Relaxed structures: NaPd3

In NaPd3, one Pd atom in 24 (site 1 of 2) was replaced by In, Pt or Au. All runs used one cell of 32 atoms, in which the atoms and the lattice relaxed.

NaPd3 (I4/mmm), relaxed in PBEsol (VASP):
{"group": "I4/mmm", "cell": {"a": 3.935, "c": 7.922}, "sites": [["Na", "2a", 0, 0, 0], ["Pd", "2b", 0, 0, 0.5], ["Pd", "4d", 0, 0.5, 0.25]]}

In substituting for Pd (site 1 of 2) in NaPd3 (I4/mmm), 1 in 24, relaxed in PBEsol (VASP):
{"group": "P-4m2", "cell": {"a": 7.938, "c": 7.89}, "sites": [["In", "1d", 0, 0, 0.5], ["Na", "4j", 0, 0.2595, 0.2428], ["Na", "4k", 0.2479, 0.5, 0.7499], ["Pd", "1a", 0, 0, 0], ["Pd", "1b", 0.5, 0.5, 0], ["Pd", "1c", 0.5, 0.5, 0.5], ["Pd", "2g", 0, 0.5, 0.5009], ["Pd", "2g", 0, 0.5, 0.998], ["Pd", "4h", 0.2516, 0.2516, 0], ["Pd", "4i", 0.2507, 0.2507, 0.5], ["Pd", "4j", 0, 0.2453, 0.7503], ["Pd", "4k", 0.2537, 0.5, 0.2507]]}

Pt substituting for Pd (site 1 of 2) in NaPd3 (I4/mmm), 1 in 24, relaxed in PBEsol (VASP):
{"group": "P-4m2", "cell": {"a": 7.862, "c": 7.938}, "sites": [["Na", "4j", 0, 0.2534, 0.2473], ["Na", "4k", 0.2492, 0.5, 0.7484], ["Pd", "1a", 0, 0, 0], ["Pd", "1b", 0.5, 0.5, 0], ["Pd", "1c", 0.5, 0.5, 0.5], ["Pd", "2g", 0, 0.5, 0.5001], ["Pd", "2g", 0, 0.5, 0.9969], ["Pd", "4h", 0.2507, 0.2507, 0], ["Pd", "4i", 0.2473, 0.2473, 0.5], ["Pd", "4j", 0, 0.2464, 0.7504], ["Pd", "4k", 0.2512, 0.5, 0.2507], ["Pt", "1d", 0, 0, 0.5]]}

Au substituting for Pd (site 1 of 2) in NaPd3 (I4/mmm), 1 in 24, relaxed in PBEsol (VASP):
{"group": "P-4m2", "cell": {"a": 7.9, "c": 7.91}, "sites": [["Au", "1d", 0, 0, 0.5], ["Na", "4j", 0, 0.2512, 0.2492], ["Na", "4k", 0.2499, 0.5, 0.751], ["Pd", "1a", 0, 0, 0], ["Pd", "1b", 0.5, 0.5, 0], ["Pd", "1c", 0.5, 0.5, 0.5], ["Pd", "2g", 0, 0.5, 0.0005], ["Pd", "2g", 0, 0.5, 0.5002], ["Pd", "4h", 0.2503, 0.2503, 0], ["Pd", "4i", 0.2528, 0.2528, 0.5], ["Pd", "4j", 0, 0.2512, 0.7507], ["Pd", "4k", 0.2506, 0.5, 0.2495]]}
